Trigonal InGa4As5 from first principles

This crystal was modelled from InGa4N5 (R3m; itself made from GaN by substitution) by replacing N by As.

LDA: plane-wave DFT (VASP), gave the structure
PET-OMat-S: machine-learned potential, relaxed for itself
LAK: meta-GGA DFT (VASP), at the LDA geometry
PBE+D3(BJ): plane-wave DFT (Quantum ESPRESSO), at the LDA geometry

Computing times, on virtual CPUs of a shared server
Method | k-points | One run
LDA (VASP) | 7×7×7 | not given
PBE+D3(BJ) (Quantum ESPRESSO) | 7×7×7 | 5.1 min on 8 CPUs
LAK (VASP) | 7×7×7 | not given
PET-OMat-S | n/a | under 1 s on 1 CPU
One run is the wall time to compute the 10-atom cell from scratch, at fixed geometry with those k-points, plus any analysis of its bands, orbitals and charges, which differs between methods.

Property | Method and value
Band gap (eV) | LDA gives 0.00, LAK gives 1.06, PBE+D3(BJ) gives 0.17
Formation energy (eV/atom) | LDA gives −0.276, PET-OMat-S gives −0.295
Volume per atom (Å³) | LDA gives 23.16, PET-OMat-S gives 24.98
Bulk modulus (GPa) | PET-OMat-S gives 56
Harmonic-mean electron mass (m_e) | LAK gives 0.075
Harmonic-mean hole mass (m_e) | LAK gives 0.20

It has no band gap in LDA.

At 0 K, PET-OMat-S finds no imaginary vibration in a supercell of 40 atoms.

data_InGa4As5
_symmetry_space_group_name_H-M 'R3m'
_symmetry_Int_Tables_number 160
_cell_length_a 4.028
_cell_length_b 4.028
_cell_length_c 49.455
_cell_angle_alpha 90
_cell_angle_beta 90
_cell_angle_gamma 120
loop_
_atom_site_label
_atom_site_fract_x
_atom_site_fract_y
_atom_site_fract_z
As1 0 0 0.3535
As2 0 0 0.7516
As3 0 0 0.15
As4 0 0 0.5484
As5 0 0 0.9468
Ga1 0 0 0.4024
Ga2 0 0 0.8008
Ga3 0 0 0.1992
Ga4 0 0 0.5976
In1 0 0 0.9995

In has 4 As at 2.54 to 2.60 Å; Ga has 4 As at 2.42 to 2.45 Å.